Relaxed structures: CoSnH3

In CoSnH3, every Sn atom was replaced by Ge, Zr, Sb or Pb. Each began in the structure of CoSnH3, and the atoms and the lattice relaxed within its symmetry.

CoSnH3 (Cmcm), unstable to distortion according to a learned potential, relaxed in rev-vdW-DF2 (VASP):
{"group": "Cmcm", "cell": {"a": 3.248, "b": 13.533, "c": 4.763}, "sites": [["Co", "4c", 0, 0.0649, 0.25], ["H", "4c", 0, 0.4259, 0.75], ["H", "8f", 0, 0.1794, 0.1553], ["Sn", "4c", 0, 0.4021, 0.25]]}

CoGeH3 (Cmcm), unstable to distortion according to a learned potential, relaxed in LDA (CP2K):
{"group": "Cmcm", "cell": {"a": 3.067, "b": 12.126, "c": 4.313}, "sites": [["Co", "4c", 0, 0.0732, 0.25], ["Ge", "4c", 0, 0.4113, 0.25], ["H", "4c", 0, 0.397, 0.75], ["H", "8f", 0, 0.1968, 0.1408]]}

CoZrH3 (Cmcm), spin-polarized, relaxed in rev-vdW-DF2 (VASP):
{"group": "Cmcm", "cell": {"a": 3.526, "b": 10.336, "c": 4.277}, "sites": [["Co", "4c", 0, 0.0725, 0.25], ["H", "4c", 0, 0.4254, 0.75], ["H", "8f", 0, 0.1871, 0.5051], ["Zr", "4c", 0, 0.3661, 0.25]]}

CoZrH3 (Cmcm), spin-polarized, relaxed in LDA (CP2K) (doubtful):
{"group": "Cmcm", "cell": {"a": 3.481, "b": 10.195, "c": 4.19}, "sites": [["Co", "4c", 0, 0.072, 0.25], ["H", "4c", 0, 0.4259, 0.75], ["H", "8f", 0, 0.186, 0.5047], ["Zr", "4c", 0, 0.3655, 0.25]]}

CoSbH3 (Cmcm), unstable to distortion according to a learned potential, relaxed in LDA (CP2K):
{"group": "Cmcm", "cell": {"a": 3.181, "b": 13.267, "c": 4.796}, "sites": [["Co", "4c", 0, 0.0564, 0.25], ["H", "4c", 0, 0.4196, 0.75], ["H", "8f", 0, 0.1682, 0.1517], ["Sb", "4c", 0, 0.4026, 0.25]]}

CoPbH3 (Cmcm), spin-polarized, relaxed in rev-vdW-DF2 (VASP):
{"group": "Cmcm", "cell": {"a": 3.284, "b": 13.91, "c": 4.956}, "sites": [["Co", "4c", 0, 0.0595, 0.25], ["H", "4c", 0, 0.4341, 0.75], ["H", "8f", 0, 0.17, 0.1585], ["Pb", "4c", 0, 0.3936, 0.25]]}

CoPbH3 (Cmcm), spin-polarized, relaxed in LDA (CP2K):
{"group": "Cmcm", "cell": {"a": 3.21, "b": 13.278, "c": 4.829}, "sites": [["Co", "4c", 0, 0.0629, 0.25], ["H", "4c", 0, 0.4251, 0.75], ["H", "8f", 0, 0.1738, 0.1502], ["Pb", "4c", 0, 0.3935, 0.25]]}

CoGeH3 (Cmcm), held on the lattice of CoSnH3, spin-polarized, relaxed in rev-vdW-DF2 (VASP):
{"group": "Cmcm", "cell": {"a": 3.248, "b": 13.533, "c": 4.763}, "sites": [["Co", "4c", 0, 0.0577, 0.25], ["Ge", "4c", 0, 0.4176, 0.25], ["H", "4c", 0, 0.4298, 0.75], ["H", "8f", 0, 0.1751, 0.1587]]}

CoGeH3 (Cmcm), held on the lattice of CoSnH3, spin-polarized, relaxed in LDA (CP2K):
{"group": "Cmcm", "cell": {"a": 3.174, "b": 12.962, "c": 4.666}, "sites": [["Co", "4c", 0, 0.0604, 0.25], ["Ge", "4c", 0, 0.4163, 0.25], ["H", "4c", 0, 0.4215, 0.75], ["H", "8f", 0, 0.1769, 0.1511]]}
